Relaxed structures: Pt2AgTe3

One point defect at a time was put into Pt2AgTe3: Te-on-Pt antisite (next to 2 Ag and 4 Te); Te interstitial. The perfect cell has 36 atoms. Its lattice was held, and the atoms relaxed.

Pt2AgTe3 (P-3m1), relaxed in PBEsol:
{"group": "P-3m1", "cell": {"a": 7.892, "c": 5.17}, "sites": [["Ag", "2d", "1/3", "2/3", 0.6803], ["Pt", "1a", 0, 0, 0], ["Pt", "3e", 0, 0.5, 0], ["Te", "6i", 0.174, 0.3479, 0.2585]]}

A neutral Te-on-Pt antisite (next to 2 Ag and 4 Te) in Pt2AgTe3 (P-3m1), 36-atom cell, relaxed in r2SCAN:
36
Lattice="7.9655 0 5.3674 -3.9828 6.8983 5.3674 -3.9828 -6.8983 5.3674" pbc="T T T"
Pt -0.007 0.005 0.045
Te -2.087 -1.197 4.038
Te 2.085 -1.18 4.013
Te -0.055 2.376 4.047
Pt -2.083 3.39 5.348
Pt -2.016 -3.388 5.442
Pt 2.083 -3.39 5.387
Pt -3.985 0.001 5.371
Pt 0 0 5.367
Pt 3.985 -0.001 5.363
Te 0.055 -2.376 6.688
Te -2.085 1.18 6.722
Te 2.087 1.197 6.696
Te 5.872 1.205 6.702
Te -4.012 4.46 6.748
Te -2.112 -5.535 6.898
Ag 4.051 -2.261 7.116
Ag -4.032 -2.243 7.123
Ag -0.023 4.442 7.064
Ag 0.049 -4.656 8.979
Ag 3.914 2.261 8.986
Ag -3.96 2.456 9.038
Te -1.871 -1.364 9.204
Te -6.136 -1.36 9.26
Te 4.01 -4.48 9.449
Te 2.093 -1.205 9.401
Te 0.029 2.439 9.354
Te 1.929 5.711 9.433
Pt -1.966 -3.51 10.66
Pt 1.991 -3.449 10.735
Te -3.983 0 10.735
Pt 0.007 -0.005 10.689
Pt 1.991 3.449 10.735
Te -0.027 -2.418 12.02
Te 2.054 1.187 12.037
Te -1.829 1.36 12.21

A neutral Te-on-Pt antisite (next to 2 Ag and 4 Te) in Pt2AgTe3 (P-3m1), 36-atom cell, relaxed in PBEsol:
36
Lattice="7.8915 0 5.1699 -3.9458 6.8343 5.1699 -3.9458 -6.8343 5.1699" pbc="T T T"
Pt 0 0.006 0.033
Te -2.066 -1.179 3.831
Te 2.07 -1.173 3.804
Te -0.061 2.354 3.847
Pt -1.991 -3.354 5.238
Pt 2.068 -3.367 5.184
Pt -3.948 0.005 5.175
Pt 0 0 5.17
Pt 3.948 -0.005 5.165
Pt -2.068 3.367 5.156
Te 0.061 -2.354 6.493
Te -2.07 1.173 6.536
Te 2.066 1.179 6.509
Te 5.821 1.193 6.51
Te -3.981 4.429 6.559
Te -2.097 -5.488 6.692
Ag -0.021 4.443 6.802
Ag -3.992 -2.225 6.865
Ag 4.01 -2.243 6.86
Ag 0.047 -4.609 8.645
Ag 3.882 2.243 8.649
Ag -3.925 2.391 8.708
Te -1.849 -1.346 8.818
Te -6.075 -1.341 8.862
Te 3.974 -4.429 9.035
Te 2.071 -1.193 9
Te 0.036 2.405 8.951
Te 1.907 5.651 9.018
Pt -1.955 -3.48 10.272
Pt 1.973 -3.417 10.34
Te -3.946 0 10.34
Pt 0 -0.006 10.306
Pt 1.973 3.417 10.34
Te -0.028 -2.405 11.644
Te 2.038 1.183 11.662
Te -1.816 1.341 11.818
